Relaxed structures from a DFT study of Ir on Zr's site in ZrO2 (P42/nmc)

They can include metastable forms and reference structures, such as a clean host or a free molecule. Learned potentials proposed many of the starting structures, and made any amorphous part.

A periodic cell (IrO40Zr19, charge -1), relaxed in r2SCAN:
60
Lattice="3.6008 7.2017 -5.2272 3.6008 7.2017 5.2272 7.2017 -3.6008 -5.2272" pbc="T T T"
O 9.925 2.76 -8.105
O 8.114 4.499 -7.567
Zr 10.025 4.496 -6.581
Zr 6.341 4.507 -6.502
O 6.323 6.343 -5.552
O 6.264 2.683 -5.509
O 9.946 2.717 -5.509
O 9.96 6.265 -5.488
O 13.514 9.905 -5.492
O 8.127 0.909 -4.962
O 4.553 4.546 -4.982
O 8.08 4.489 -4.962
O 8.138 8.078 -4.916
O 11.659 8.127 -4.934
Zr 4.479 2.774 -3.951
Zr 8.154 -0.876 -3.912
Zr 8.105 2.699 -3.916
Zr 4.525 6.327 -3.914
Zr 8.052 6.273 -3.91
Zr 11.667 6.341 -3.914
Zr 8.083 9.875 -3.915
Zr 11.704 9.9 -3.903
O 6.291 5.96 -3.025
O 6.316 10.239 -3.024
O 6.348 -0.989 -2.878
O 2.678 2.639 -2.94
O 6.279 2.729 -2.926
O 9.93 2.669 -2.925
O 9.859 6.387 -2.878
O 9.882 9.837 -2.878
O 4.413 4.42 -2.365
O 8.195 11.781 -2.366
O 4.546 0.875 -2.319
O 8.049 0.972 -2.333
O 8.162 4.429 -2.334
O 4.689 8.086 -2.259
O 7.917 8.114 -2.258
O 11.697 8.1 -2.339
Zr 2.703 0.898 -1.391
Zr 6.275 4.453 -1.396
Zr 9.785 8.107 -1.354
Zr 6.334 11.749 -1.395
Zr 6.308 0.895 -1.257
Zr 2.668 4.495 -1.274
Zr 9.904 4.502 -1.255
Ir 6.302 8.098 -0.887
O 6.293 6.137 -0.351
O 6.317 10.063 -0.351
O 2.684 2.656 -0.323
O 6.295 2.694 -0.267
O 9.85 6.336 -0.262
O 4.452 4.452 0.246
O 0.865 0.92 0.314
O 8.149 4.471 0.292
O 4.592 8.1 0.317
O 8.014 8.101 0.317
Zr 4.527 6.224 1.276
Zr 8.141 6.256 1.312
O 6.329 6.36 2.285
O 4.461 8.125 2.91

A periodic cell (IrO40Zr19, charge +1), relaxed in r2SCAN:
60
Lattice="3.6008 7.2017 -5.2272 3.6008 7.2017 5.2272 7.2017 -3.6008 -5.2272" pbc="T T T"
O 9.888 2.758 -8.129
O 8.034 4.466 -7.587
Zr 6.246 4.507 -6.563
Zr 9.825 4.514 -6.521
O 9.937 2.682 -5.503
O 6.356 2.775 -5.484
O 6.296 6.257 -5.466
O 9.917 6.326 -5.475
O 13.501 9.913 -5.515
O 8.053 0.91 -4.98
O 4.41 4.473 -4.979
O 8.199 4.519 -4.958
O 11.819 8.058 -4.973
O 8.055 8.106 -4.897
Zr 8.044 -0.901 -3.961
Zr 4.46 6.28 -3.952
Zr 4.525 2.676 -3.906
Zr 8.087 2.708 -3.932
Zr 8.098 6.305 -3.896
Zr 11.697 6.294 -3.914
Zr 8.083 9.921 -3.915
Zr 11.664 9.887 -3.918
O 6.288 -0.984 -2.867
O 2.71 2.698 -2.88
O 9.9 2.715 -2.9
O 9.895 6.408 -2.883
O 9.858 9.8 -2.869
O 6.322 2.737 -2.839
O 6.253 6.412 -2.807
O 6.247 9.778 -2.812
O 8.101 0.869 -2.376
O 4.513 4.54 -2.364
O 8.094 4.567 -2.368
O 4.479 8.088 -2.413
O 11.728 8.123 -2.359
O 8.059 11.656 -2.382
O 4.5 0.889 -2.278
O 7.976 8.094 -2.234
Ir 6.184 8.099 -1.458
Zr 2.701 4.512 -1.353
Zr 2.679 0.906 -1.276
Zr 6.312 0.899 -1.311
Zr 6.309 4.522 -1.282
Zr 9.894 4.477 -1.338
Zr 6.287 11.644 -1.286
Zr 9.898 8.106 -1.245
O 9.973 6.233 -0.283
O 6.41 6.47 -0.293
O 6.428 9.727 -0.3
O 6.335 2.663 -0.247
O 2.731 2.754 -0.236
O 4.549 8.118 0.096
O 0.96 0.885 0.222
O 4.646 4.537 0.267
O 8.03 4.51 0.26
O 8.453 8.091 0.418
Zr 4.487 6.344 1.266
Zr 8.079 6.303 1.312
O 6.266 6.316 2.349
O 4.48 8.135 2.802

A periodic cell (IrO40Zr19, charge +1, atomic moments summing to 1.9 μB), relaxed in r2SCAN:
60
Lattice="3.6008 7.2017 -5.2272 3.6008 7.2017 5.2272 7.2017 -3.6008 -5.2272" pbc="T T T"
O 9.93 2.768 -8.119
O 8.055 4.454 -7.592
Zr 6.247 4.476 -6.628
Zr 9.816 4.514 -6.433
O 9.845 2.626 -5.487
O 6.366 2.772 -5.492
O 6.265 6.215 -5.526
O 9.813 6.394 -5.465
O 13.511 9.917 -5.489
O 8.032 0.885 -4.955
O 4.362 4.409 -5.034
O 8.182 4.512 -4.951
O 11.807 8.07 -4.984
O 8.002 8.125 -4.868
Zr 4.465 6.202 -4.004
Zr 8.137 9.998 -4.004
Zr 8.027 -0.897 -3.919
Zr 4.555 2.637 -3.918
Zr 8.099 2.699 -3.948
Zr 8.174 6.299 -3.925
Zr 11.706 6.294 -3.901
Zr 11.705 9.905 -3.907
O 2.728 2.723 -2.947
O 6.289 6.446 -2.932
O 6.315 9.755 -2.938
O 9.878 9.848 -2.895
O 6.276 -0.978 -2.835
O 6.33 2.717 -2.846
O 9.867 2.678 -2.841
O 9.929 6.369 -2.832
O 8.098 0.819 -2.376
O 4.557 4.562 -2.429
O 8.101 4.579 -2.38
O 11.751 8.155 -2.366
O 8.044 11.646 -2.428
O 4.487 0.892 -2.276
O 8.135 8.049 -2.161
O 4.478 8.163 -2.132
Ir 6.306 8.104 -1.68
Zr 2.752 4.525 -1.398
Zr 6.309 0.919 -1.324
Zr 9.886 4.487 -1.33
Zr 6.324 4.563 -1.301
Zr 6.275 11.652 -1.3
Zr 2.701 0.898 -1.211
Zr 9.99 8.085 -1.207
O 6.326 6.561 -0.415
O 6.294 9.646 -0.417
O 6.305 2.691 -0.264
O 2.763 2.785 -0.306
O 10.004 6.207 -0.239
O 8.003 4.536 0.24
O 4.647 4.595 0.196
O 1.024 0.878 0.378
O 4.124 8.127 0.441
O 8.482 8.074 0.431
Zr 8.098 6.307 1.332
Zr 4.444 6.36 1.317
O 6.271 6.276 2.285
O 4.514 8.102 2.964

A periodic cell (IrO40Zr19, charge +3, atomic moments summing to 1.8 μB), relaxed in r2SCAN:
60
Lattice="3.6008 7.2017 -5.2272 3.6008 7.2017 5.2272 7.2017 -3.6008 -5.2272" pbc="T T T"
O 9.972 2.863 -8.065
O 10.018 6.081 -7.998
O 8.032 4.468 -7.606
Zr 6.25 4.465 -6.509
Zr 9.808 4.46 -6.529
O 6.286 6.282 -5.55
O 13.433 9.964 -5.46
O 6.173 2.678 -5.43
O 10.031 2.721 -5.43
O 9.96 6.215 -5.368
O 8.082 0.958 -5.047
O 8.123 4.44 -5.048
O 4.384 4.496 -5.044
O 11.798 8.049 -4.976
O 8.092 8.072 -4.87
Zr 8.041 6.218 -3.952
Zr 4.51 6.258 -3.981
Zr 8.096 9.946 -3.981
Zr 11.704 9.903 -3.96
Zr 8.166 -0.822 -3.948
Zr 8.104 2.7 -3.866
Zr 4.501 2.751 -3.877
Zr 11.602 6.347 -3.793
O 6.28 5.93 -3.02
O 6.326 10.276 -3.02
O 2.682 2.582 -2.94
O 9.903 2.598 -2.851
O 6.303 2.804 -2.851
O 9.787 6.525 -2.771
O 9.836 9.742 -2.836
O 8.004 0.942 -2.387
O 4.428 4.423 -2.413
O 8.204 4.462 -2.39
O 11.779 8.138 -2.379
O 8.179 11.783 -2.412
O 4.615 0.843 -2.294
O 4.912 8.118 -2.178
O 7.693 8.096 -2.172
Zr 2.702 0.9 -1.374
Zr 6.319 4.408 -1.422
Zr 6.288 11.798 -1.422
Zr 2.757 4.536 -1.28
Zr 10.006 8.142 -1.303
Zr 6.336 0.826 -1.182
Zr 9.871 4.578 -1.184
Ir 6.303 8.102 -0.943
O 6.202 6.35 -0.392
O 6.39 9.854 -0.388
O 2.721 2.718 -0.322
O 6.373 2.642 -0.233
O 9.845 6.39 -0.14
O 4.617 4.504 0.183
O 8.005 4.557 0.25
O 0.912 0.93 0.356
O 4.755 8.144 0.379
O 7.84 8.059 0.384
Zr 4.503 6.251 1.348
Zr 8.204 6.256 1.436
O 6.322 6.421 2.284
O 4.39 8.162 2.933

A periodic cell (IrO40Zr19, charge -3), relaxed in r2SCAN:
60
Lattice="3.6008 7.2017 -5.2272 3.6008 7.2017 5.2272 7.2017 -3.6008 -5.2272" pbc="T T T"
O 9.858 2.299 -8.277
O 8.187 4.466 -7.59
Zr 6.344 4.514 -6.477
Zr 9.867 4.662 -6.428
O 6.508 2.676 -5.582
O 9.753 2.747 -5.629
O 13.642 9.835 -5.564
O 6.352 6.354 -5.468
O 9.777 6.452 -5.415
O 8.029 8.186 -4.998
O 11.653 8.153 -5.015
O 8.142 0.857 -4.929
O 4.809 4.454 -4.87
O 8.103 4.58 -4.928
Zr 8.111 2.721 -3.965
Zr 8.052 -0.935 -3.927
Zr 4.515 6.257 -3.935
Zr 8.052 6.433 -3.881
Zr 11.652 6.376 -3.933
Zr 8.118 9.899 -3.902
Zr 11.692 9.917 -3.91
Zr 4.451 2.679 -3.845
O 9.944 2.717 -2.983
O 6.304 2.67 -2.928
O 6.297 6.094 -2.902
O 9.889 6.102 -2.892
O 6.275 9.922 -2.881
O 9.911 10.061 -2.914
O 6.279 -0.799 -2.837
O 2.618 2.671 -2.843
O 4.216 7.802 -2.475
O 8.252 8.107 -2.508
O 8.098 1.053 -2.388
O 11.565 8.021 -2.366
O 4.472 0.981 -2.318
O 8.102 4.361 -2.288
O 8.123 11.754 -2.292
O 4.475 4.364 -2.248
Zr 6.31 0.994 -1.36
Zr 9.927 4.445 -1.358
Zr 6.258 11.693 -1.369
Zr 2.687 0.941 -1.271
Zr 2.616 4.519 -1.301
Zr 6.295 4.59 -1.332
Zr 9.799 8.071 -1.263
Ir 5.398 8.944 -1.303
O 2.638 2.7 -0.254
O 6.253 2.767 -0.261
O 9.969 6.249 -0.279
O 6.324 6.142 -0.059
O 6.549 10.09 -0.127
O 0.94 0.878 0.251
O 4.309 4.521 0.337
O 8.279 4.458 0.277
O 4.426 8.117 0.3
O 8.335 8.089 0.368
Zr 8.085 6.286 1.262
Zr 4.635 6.272 1.351
O 6.385 6.269 2.447
O 4.542 7.994 2.878

A periodic cell (IrO40Zr19, charge -2, atomic moments summing to 1 μB), relaxed in r2SCAN:
60
Lattice="3.6008 7.2017 -5.2272 3.6008 7.2017 5.2272 7.2017 -3.6008 -5.2272" pbc="T T T"
O 9.847 2.356 -8.246
O 8.153 4.469 -7.565
Zr 6.304 4.531 -6.487
Zr 9.842 4.664 -6.443
O 9.853 2.777 -5.575
O 6.432 2.712 -5.536
O 6.32 6.363 -5.468
O 13.641 9.865 -5.547
O 9.828 6.444 -5.419
O 8.157 0.945 -4.973
O 11.706 8.144 -5.016
O 8.036 8.189 -5.032
O 4.723 4.475 -4.913
O 8.113 4.583 -4.932
Zr 8.038 -0.815 -4.001
Zr 4.475 2.68 -3.899
Zr 8.11 2.768 -3.936
Zr 4.526 6.262 -3.924
Zr 8.048 6.449 -3.897
Zr 11.626 6.399 -3.878
Zr 8.11 9.889 -3.894
Zr 11.685 9.922 -3.912
O 6.301 2.637 -2.912
O 2.643 2.672 -2.894
O 9.936 2.674 -2.947
O 6.326 6.062 -2.915
O 9.861 6.107 -2.887
O 6.24 9.81 -2.894
O 9.908 10.025 -2.89
O 6.306 -0.882 -2.849
O 8.237 8.108 -2.528
O 8.102 0.964 -2.403
O 11.575 8.018 -2.367
O 4.47 0.918 -2.344
O 8.105 4.319 -2.267
O 4.486 4.382 -2.283
O 4.288 7.685 -2.343
O 8.09 11.689 -2.321
Zr 6.296 0.993 -1.36
Zr 6.264 11.762 -1.353
Zr 2.681 0.951 -1.283
Zr 9.916 4.49 -1.317
Zr 2.648 4.557 -1.317
Zr 6.288 4.587 -1.318
Zr 9.786 8.127 -1.285
Ir 5.435 8.843 -1.301
O 2.615 2.725 -0.28
O 10.005 6.303 -0.298
O 6.285 2.75 -0.249
O 6.555 10.038 -0.224
O 6.332 6.143 -0.062
O 0.916 0.909 0.333
O 4.344 4.502 0.305
O 8.295 4.481 0.3
O 4.515 8.14 0.344
O 8.329 8.08 0.346
Zr 4.593 6.266 1.321
Zr 8.052 6.306 1.285
O 6.33 6.256 2.444
O 4.519 8.026 2.908

A periodic cell (IrO40Zr19, atomic moments summing to 1 μB), relaxed in r2SCAN:
60
Lattice="3.6008 7.2017 -5.2272 3.6008 7.2017 5.2272 7.2017 -3.6008 -5.2272" pbc="T T T"
O 9.893 2.709 -8.127
O 8.081 4.489 -7.585
Zr 6.279 4.493 -6.603
Zr 9.856 4.52 -6.457
O 9.858 2.637 -5.503
O 6.36 2.763 -5.506
O 6.292 6.244 -5.509
O 9.829 6.384 -5.487
O 13.506 9.906 -5.502
O 4.396 4.45 -4.982
O 11.79 8.073 -4.971
O 8.046 0.885 -4.948
O 8.173 4.512 -4.944
O 8.037 8.126 -4.908
Zr 8.031 -0.908 -3.915
Zr 4.535 2.651 -3.931
Zr 8.098 2.698 -3.941
Zr 4.463 6.253 -3.946
Zr 8.166 6.31 -3.919
Zr 11.72 6.289 -3.908
Zr 11.7 9.901 -3.928
Zr 8.134 9.951 -3.948
O 6.27 -0.915 -2.861
O 2.727 2.738 -2.921
O 6.318 2.692 -2.87
O 9.88 2.713 -2.869
O 9.931 6.312 -2.86
O 6.301 6.439 -2.904
O 6.299 9.766 -2.902
O 9.908 9.898 -2.9
O 8.116 0.842 -2.358
O 4.547 4.566 -2.375
O 8.086 4.56 -2.361
O 11.721 8.117 -2.356
O 8.053 11.642 -2.376
O 4.471 0.903 -2.299
O 4.437 8.113 -2.262
O 8.17 8.09 -2.268
Ir 6.303 8.102 -1.647
Zr 2.719 4.509 -1.374
Zr 6.3 0.926 -1.341
Zr 9.896 4.476 -1.341
Zr 6.314 4.586 -1.272
Zr 6.287 11.616 -1.268
Zr 2.701 0.902 -1.221
Zr 9.947 8.082 -1.23
O 6.327 6.515 -0.362
O 6.306 9.688 -0.359
O 6.315 2.696 -0.274
O 2.739 2.761 -0.282
O 9.986 6.217 -0.261
O 4.623 4.556 0.248
O 0.982 0.878 0.326
O 8.027 4.526 0.252
O 4.176 8.121 0.397
O 8.442 8.083 0.398
Zr 4.459 6.349 1.302
Zr 8.078 6.311 1.312
O 6.271 6.264 2.305
O 4.529 8.103 2.932

A periodic cell (IrO40Zr19, charge +5), relaxed in r2SCAN:
60
Lattice="3.6008 7.2017 -5.2272 3.6008 7.2017 5.2272 7.2017 -3.6008 -5.2272" pbc="T T T"
O 10.019 2.928 -8.03
O 9.977 6.044 -8.029
O 7.984 4.465 -7.661
Zr 6.155 4.466 -6.633
Zr 9.659 4.483 -6.497
O 6.237 6.243 -5.521
O 6.259 2.721 -5.434
O 9.945 2.697 -5.376
O 9.89 6.277 -5.372
O 13.479 9.97 -5.418
O 4.372 4.464 -5.103
O 8.082 4.492 -5.058
O 8.104 0.959 -5.042
O 8.049 8.079 -5.038
O 11.827 8.059 -5.01
Zr 4.468 6.257 -4.077
Zr 8.053 -0.823 -4.021
Zr 4.515 2.706 -3.96
Zr 8.11 6.291 -3.99
Zr 8.122 9.882 -4.029
Zr 8.05 2.724 -3.931
Zr 11.742 9.934 -3.912
Zr 11.677 6.404 -3.802
O 6.208 6.821 -2.957
O 2.747 2.689 -2.897
O 6.188 9.415 -2.909
O 9.881 9.855 -2.86
O 6.294 2.681 -2.81
O 9.907 6.416 -2.781
O 9.788 2.717 -2.738
O 4.592 4.593 -2.505
O 8.033 4.655 -2.464
O 7.921 11.583 -2.506
O 4.537 0.759 -2.432
O 8.082 0.791 -2.446
O 11.839 8.19 -2.414
O 8.251 8.123 -2.321
Ir 6.611 8.095 -1.454
Zr 6.294 0.797 -1.317
Zr 2.685 0.913 -1.314
Zr 6.319 4.343 -1.32
Zr 2.86 4.575 -1.34
Zr 9.852 4.597 -1.293
Zr 10.099 8.163 -1.286
Zr 6.194 11.81 -1.289
O 4.679 8.076 -0.997
O 6.543 6.397 -0.57
O 6.451 9.785 -0.5
O 2.754 2.784 -0.266
O 6.321 2.591 -0.217
O 9.88 6.376 -0.168
O 4.652 4.537 0.147
O 8.028 4.505 0.182
O 7.958 8.1 0.184
O 0.899 0.942 0.274
O 4.584 8.095 0.446
Zr 8.094 6.261 1.328
Zr 4.344 6.189 1.422
O 6.213 6.215 2.265
O 4.449 8.117 2.868

A periodic cell (IrO40Zr19, charge +5, atomic moments summing to 1.8 μB), relaxed in r2SCAN:
60
Lattice="3.6008 7.2017 -5.2272 3.6008 7.2017 5.2272 7.2017 -3.6008 -5.2272" pbc="T T T"
O 10.013 2.921 -8.031
O 9.983 6.051 -8.034
O 7.986 4.49 -7.669
Zr 6.165 4.475 -6.623
Zr 9.65 4.49 -6.501
O 6.233 6.252 -5.513
O 6.257 2.723 -5.441
O 9.933 2.697 -5.376
O 9.886 6.287 -5.376
O 13.497 9.955 -5.425
O 4.388 4.467 -5.095
O 8.077 4.497 -5.059
O 8.036 8.079 -5.058
O 8.084 0.961 -5.05
O 11.821 8.064 -5.011
Zr 4.47 6.258 -4.075
Zr 8.054 -0.818 -4.029
Zr 8.122 6.301 -3.98
Zr 8.129 9.872 -4.02
Zr 4.525 2.724 -3.948
Zr 8.054 2.726 -3.938
Zr 11.744 9.925 -3.912
Zr 11.68 6.397 -3.811
O 2.749 2.675 -2.892
O 6.202 6.813 -2.894
O 6.19 9.434 -2.857
O 9.901 9.866 -2.867
O 6.305 2.687 -2.809
O 9.916 6.4 -2.79
O 9.786 2.711 -2.74
O 4.539 0.769 -2.471
O 4.585 4.578 -2.5
O 8.03 4.664 -2.458
O 7.929 11.579 -2.496
O 8.09 0.79 -2.446
O 8.226 8.139 -2.409
O 11.833 8.174 -2.415
Ir 6.618 8.105 -1.416
Zr 6.292 0.802 -1.338
Zr 2.691 0.915 -1.321
Zr 6.319 4.357 -1.306
Zr 2.844 4.574 -1.331
Zr 9.859 4.583 -1.301
Zr 10.069 8.158 -1.3
Zr 6.201 11.793 -1.284
O 4.649 8.077 -1.034
O 6.539 6.415 -0.472
O 6.436 9.767 -0.406
O 2.743 2.783 -0.252
O 6.311 2.592 -0.225
O 9.881 6.365 -0.175
O 8.027 8.111 0.091
O 4.645 4.537 0.152
O 8.043 4.487 0.179
O 0.898 0.941 0.279
O 4.574 8.085 0.418
Zr 8.092 6.244 1.32
Zr 4.342 6.186 1.42
O 6.215 6.222 2.267
O 4.454 8.103 2.855

A periodic cell (IrO40Zr19, charge +4, atomic moments summing to 2.7 μB), relaxed in r2SCAN:
60
Lattice="3.6008 7.2017 -5.2272 3.6008 7.2017 5.2272 7.2017 -3.6008 -5.2272" pbc="T T T"
O 9.991 2.913 -8.057
O 9.968 6.049 -8.049
O 7.967 4.457 -7.662
Zr 9.608 4.5 -6.494
O 6.189 6.222 -5.57
O 6.343 2.819 -5.469
O 13.48 9.925 -5.456
O 9.91 2.69 -5.395
O 9.853 6.319 -5.389
O 8.054 0.971 -5.04
O 8.12 4.531 -5.007
O 11.848 8.027 -5.019
O 7.975 8.096 -4.957
Zr 8.023 -0.816 -4.064
Zr 4.442 6.2 -4.108
Zr 8.043 2.731 -3.951
Zr 8.12 9.906 -4.013
Zr 4.559 2.649 -3.937
Zr 8.149 6.318 -3.948
Zr 11.719 9.924 -3.903
Zr 11.679 6.406 -3.776
O 6.168 6.737 -2.992
O 2.752 2.678 -2.906
O 6.167 9.551 -2.933
O 9.876 9.846 -2.882
O 6.319 2.714 -2.776
O 9.783 2.675 -2.758
O 9.904 6.426 -2.807
O 4.591 4.609 -2.485
O 7.93 11.595 -2.508
O 8.068 0.779 -2.439
O 8.039 4.666 -2.432
O 11.818 8.179 -2.409
O 4.495 0.755 -2.303
O 8.164 8.142 -2.316
Ir 6.435 8.099 -1.614
Zr 2.827 4.582 -1.369
Zr 9.746 11.684 -1.434
Zr 6.299 0.815 -1.329
Zr 2.663 0.918 -1.273
Zr 6.332 4.381 -1.283
Zr 9.845 4.535 -1.317
Zr 6.201 11.727 -1.296
Zr 9.995 8.161 -1.231
O 4.543 8.097 -1.08
O 6.634 6.596 -0.48
O 6.549 9.58 -0.422
O 2.734 2.814 -0.285
O 9.987 6.259 -0.261
O 6.312 2.597 -0.22
O 4.678 4.572 0.15
O 7.936 11.606 0.121
O 8.024 4.506 0.193
O 0.951 0.904 0.306
O 4.5 8.111 0.384
O 8.585 8.09 0.44
Zr 8.116 6.312 1.317
Zr 4.339 6.215 1.406
O 6.218 6.234 2.211
O 4.443 8.1 2.834

A periodic cell (IrO40Zr19, charge +7, atomic moments summing to 1.8 μB), relaxed in r2SCAN:
60
Lattice="3.6008 7.2017 -5.2272 3.6008 7.2017 5.2272 7.2017 -3.6008 -5.2272" pbc="T T T"
O 10.017 2.886 -7.998
O 10.013 6.029 -7.977
O 7.992 4.465 -7.687
Zr 6.142 4.445 -6.614
Zr 9.661 4.437 -6.503
O 6.239 6.232 -5.465
O 6.17 2.663 -5.391
O 13.442 10.001 -5.388
O 9.982 2.706 -5.336
O 9.888 6.212 -5.32
O 8.13 0.973 -5.099
O 8.034 4.43 -5.12
O 11.813 8.021 -5.049
O 8.039 8.053 -5.027
Zr 8.057 -0.805 -4.064
Zr 8.123 6.219 -4.059
Zr 4.413 6.252 -4.104
Zr 8.147 9.895 -4.065
Zr 4.532 2.72 -3.896
Zr 8.055 2.698 -3.923
Zr 11.725 9.916 -3.922
Zr 11.647 6.392 -3.758
O 2.742 2.662 -2.879
O 6.19 6.89 -2.912
O 6.168 9.423 -2.876
O 6.317 2.643 -2.755
O 9.896 9.878 -2.82
O 9.775 2.743 -2.704
O 9.865 6.442 -2.733
O 8.098 0.783 -2.492
O 4.616 4.565 -2.548
O 8.011 4.649 -2.519
O 7.906 11.584 -2.53
O 4.565 0.757 -2.434
O 11.842 8.177 -2.449
O 8.235 8.276 -2.329
Ir 6.626 8.243 -1.431
Zr 6.337 0.75 -1.306
Zr 2.695 0.911 -1.32
Zr 6.333 4.262 -1.321
Zr 2.876 4.587 -1.333
Zr 9.825 4.627 -1.304
Zr 10.124 8.156 -1.301
Zr 6.185 11.865 -1.295
O 4.682 8.146 -1.017
O 6.552 6.447 -0.858
O 6.524 9.846 -0.485
O 6.329 2.545 -0.171
O 2.774 2.791 -0.239
O 9.864 6.401 -0.11
O 4.7 4.562 0.112
O 7.954 11.676 0.097
O 7.976 4.537 0.154
O 7.796 8.034 0.209
O 0.904 0.943 0.259
O 4.713 8.086 0.417
Zr 8.168 6.206 1.432
Zr 4.34 6.191 1.452
O 6.22 6.227 2.287
O 4.426 8.13 2.847

A periodic cell (IrO40Zr19, charge +6, atomic moments summing to 0.9 μB), relaxed in r2SCAN:
60
Lattice="3.6008 7.2017 -5.2272 3.6008 7.2017 5.2272 7.2017 -3.6008 -5.2272" pbc="T T T"
O 10.012 2.91 -8.015
O 9.986 6.04 -8.011
O 7.974 4.469 -7.684
Zr 6.152 4.464 -6.625
Zr 9.648 4.477 -6.512
O 6.226 6.236 -5.501
O 6.252 2.726 -5.406
O 9.955 2.714 -5.357
O 13.468 9.975 -5.402
O 9.887 6.26 -5.346
O 8.108 0.967 -5.059
O 8.065 4.483 -5.086
O 11.825 8.038 -5.028
O 8.027 8.073 -5.049
Zr 4.456 6.26 -4.086
Zr 8.125 9.896 -4.057
Zr 8.062 -0.822 -4.036
Zr 8.096 6.274 -4.016
Zr 4.536 2.722 -3.917
Zr 8.052 2.726 -3.93
Zr 11.727 9.919 -3.915
Zr 11.644 6.403 -3.774
O 2.739 2.66 -2.905
O 6.19 6.836 -2.909
O 6.189 9.403 -2.885
O 6.311 2.675 -2.779
O 9.879 6.432 -2.752
O 9.872 9.847 -2.835
O 9.777 2.722 -2.716
O 4.552 0.766 -2.452
O 8.089 0.781 -2.462
O 4.591 4.572 -2.521
O 8.019 4.665 -2.483
O 7.915 11.588 -2.521
O 8.23 8.138 -2.361
O 11.833 8.179 -2.424
Ir 6.641 8.104 -1.429
Zr 6.311 0.78 -1.32
Zr 2.688 0.916 -1.327
Zr 6.322 4.33 -1.313
Zr 2.856 4.595 -1.335
Zr 9.843 4.601 -1.293
Zr 10.092 8.166 -1.265
Zr 6.191 11.826 -1.292
O 4.677 8.084 -1.04
O 6.564 6.43 -0.536
O 6.494 9.756 -0.491
O 2.757 2.795 -0.26
O 6.317 2.578 -0.198
O 9.888 6.371 -0.143
O 4.668 4.558 0.132
O 8.021 8.103 0.134
O 7.953 11.658 0.113
O 8.013 4.508 0.166
O 0.903 0.939 0.251
O 4.653 8.099 0.395
Zr 4.335 6.203 1.438
Zr 8.111 6.248 1.35
O 6.213 6.241 2.278
O 4.428 8.121 2.834

A periodic cell (IrO40Zr19, charge +6, atomic moments summing to 2.7 μB), relaxed in r2SCAN:
60
Lattice="3.6008 7.2017 -5.2272 3.6008 7.2017 5.2272 7.2017 -3.6008 -5.2272" pbc="T T T"
O 10.003 2.9 -8.014
O 10.01 6.038 -7.999
O 7.997 4.494 -7.666
Zr 6.158 4.464 -6.616
Zr 9.663 4.457 -6.49
O 6.232 6.244 -5.482
O 6.211 2.695 -5.421
O 9.953 2.689 -5.353
O 13.467 9.978 -5.411
O 9.884 6.258 -5.342
O 8.099 0.965 -5.081
O 8.065 4.466 -5.078
O 8.035 8.064 -5.042
O 11.809 8.057 -5.025
Zr 4.412 6.239 -4.1
Zr 8.067 -0.807 -4.049
Zr 8.17 6.268 -4.006
Zr 8.149 9.885 -4.034
Zr 4.527 2.722 -3.93
Zr 8.062 2.706 -3.938
Zr 11.723 9.92 -3.91
Zr 11.698 6.394 -3.8
O 2.759 2.675 -2.869
O 6.164 6.847 -2.852
O 6.188 9.444 -2.859
O 6.314 2.663 -2.783
O 9.926 6.401 -2.766
O 9.905 9.883 -2.845
O 9.779 2.738 -2.724
O 4.564 0.763 -2.457
O 8.1 0.786 -2.473
O 4.606 4.571 -2.538
O 8.013 4.677 -2.483
O 7.922 11.589 -2.513
O 8.218 8.165 -2.394
O 11.833 8.177 -2.427
Ir 6.606 8.22 -1.416
Zr 6.324 0.773 -1.319
Zr 2.703 0.906 -1.319
Zr 6.325 4.275 -1.318
Zr 2.852 4.573 -1.333
Zr 9.854 4.603 -1.309
Zr 10.074 8.155 -1.309
Zr 6.195 11.821 -1.291
O 4.633 8.14 -1.03
O 6.483 6.447 -0.735
O 6.431 9.823 -0.399
O 6.313 2.556 -0.193
O 2.756 2.787 -0.236
O 9.88 6.374 -0.14
O 4.682 4.547 0.13
O 7.911 8.056 0.127
O 7.97 11.671 0.108
O 7.996 4.516 0.17
O 0.905 0.936 0.282
O 4.613 8.091 0.393
Zr 4.345 6.194 1.433
Zr 8.177 6.209 1.401
O 6.236 6.229 2.24
O 4.46 8.101 2.86

A periodic cell (IrO40Zr19, charge +7, atomic moments summing to 1.8 μB), relaxed in r2SCAN:
60
Lattice="3.6008 7.2017 -5.2272 3.6008 7.2017 5.2272 7.2017 -3.6008 -5.2272" pbc="T T T"
O 9.867 2.804 -7.996
O 9.941 6.111 -7.95
O 7.971 4.434 -7.68
Zr 6.24 4.327 -6.578
Zr 9.75 4.438 -6.584
O 6.168 6.242 -5.596
O 10.166 2.753 -5.381
O 13.379 9.982 -5.402
O 6.319 2.725 -5.302
O 10.121 6.174 -5.309
O 8.197 4.446 -5.119
O 8.166 0.945 -5.042
O 8.13 7.982 -5.034
O 11.804 8.126 -5.04
O 6.318 6.134 -4.125
Zr 4.236 6.236 -4.045
Zr 8.437 6.169 -3.972
Zr 8.098 9.831 -3.987
Zr 8.148 -0.873 -3.939
Zr 8.157 2.712 -3.888
Zr 11.627 9.952 -3.903
Zr 4.658 2.742 -3.813
Zr 11.768 6.587 -3.723
O 2.825 2.724 -2.769
O 9.881 2.618 -2.732
O 6.412 2.743 -2.706
O 9.777 9.709 -2.721
O 6.406 9.761 -2.691
O 9.973 6.481 -2.639
O 8.1 0.786 -2.453
O 4.633 4.669 -2.455
O 8.104 11.658 -2.474
O 4.663 0.9 -2.432
O 8.091 4.67 -2.434
O 11.811 8.208 -2.366
O 7.819 7.714 -2.298
O 4.769 7.869 -2.193
Zr 6.262 11.77 -1.355
Zr 2.906 0.986 -1.334
Zr 6.342 4.327 -1.264
Zr 2.845 4.568 -1.28
Ir 6.363 8.16 -1.288
Zr 6.431 0.766 -1.245
Zr 10.029 8.133 -1.184
Zr 9.773 4.636 -1.13
O 6.094 6.554 -0.383
O 5.841 9.593 -0.3
O 6.36 2.596 -0.14
O 2.75 2.718 -0.148
O 9.861 6.407 -0.037
O 7.961 8.239 0.137
O 7.821 11.556 0.147
O 4.647 4.4 0.154
O 7.959 4.619 0.204
O 0.801 0.928 0.316
Zr 4.489 6.057 1.402
Zr 8.14 6.378 1.398
O 4.357 8.131 1.61
O 6.313 6.402 2.391
O 4.483 8.154 3.086
